Relaxed structures: NbMoTi2Si4

In NbMoTi2Si4, one Ti atom in 8 (next to 4 Mo and 6 Si) was replaced by Mn or Hf. All runs used one cell of 32 atoms, in which the atoms and the lattice relaxed.

NbMoTi2Si4 (Pmm2), relaxed in PBEsol (VASP):
{"group": "Pmm2", "cell": {"a": 3.223, "b": 7.896, "c": 4.598}, "sites": [["Mo", "1b", 0, 0.5, 0.9915], ["Nb", "1a", 0, 0, 0.9972], ["Si", "2g", 0, 0.25, 0.5938], ["Si", "2h", 0.5, 0.2559, 0.1156], ["Ti", "1c", 0.5, 0, 0.4974], ["Ti", "1d", 0.5, 0.5, 0.5011]]}

Mn substituting for Ti (next to 4 Mo and 6 Si) in NbMoTi2Si4 (Pmm2), 1 in 8, spin-polarized, relaxed in PBEsol (VASP):
{"group": "Amm2", "cell": {"a": 7.789, "b": 12.838, "c": 9.302}, "sites": [["Mn", "2b", 0.5, 0, 0.8849], ["Mo", "4e", 0.5, 0.1237, 0.6323], ["Mo", "4e", 0.5, 0.1252, 0.1312], ["Nb", "4d", 0, 0.1242, 0.6291], ["Nb", "4d", 0, 0.1251, 0.1291], ["Si", "4c", 0.2546, 0, 0.5603], ["Si", "4c", 0.2609, 0, 0.0656], ["Si", "8f", 0.2507, 0.1273, 0.3285], ["Si", "8f", 0.2574, 0.2492, 0.5643], ["Si", "8f", 0.2579, 0.116, 0.8262], ["Ti", "2a", 0, 0, 0.3759], ["Ti", "2a", 0, 0, 0.881], ["Ti", "2b", 0.5, 0, 0.3749], ["Ti", "4d", 0, 0.2469, 0.8773], ["Ti", "4e", 0.5, 0.2457, 0.8729]]}

Hf substituting for Ti (next to 4 Mo and 6 Si) in NbMoTi2Si4 (Pmm2), 1 in 8, relaxed in PBEsol (VASP):
{"group": "Amm2", "cell": {"a": 7.927, "b": 12.934, "c": 9.244}, "sites": [["Hf", "2b", 0.5, 0, 0.8737], ["Mo", "4e", 0.5, 0.1259, 0.1329], ["Mo", "4e", 0.5, 0.1265, 0.6252], ["Nb", "4d", 0, 0.1251, 0.6248], ["Nb", "4d", 0, 0.1256, 0.1274], ["Si", "4c", 0.2531, 0, 0.0759], ["Si", "4c", 0.2563, 0, 0.5668], ["Si", "8f", 0.2448, 0.1287, 0.8236], ["Si", "8f", 0.25, 0.1252, 0.3294], ["Si", "8f", 0.2556, 0.2488, 0.0662], ["Ti", "2a", 0, 0, 0.3759], ["Ti", "2a", 0, 0, 0.8772], ["Ti", "2b", 0.5, 0, 0.3748], ["Ti", "4d", 0, 0.2488, 0.3772], ["Ti", "4e", 0.5, 0.25, 0.3747]]}
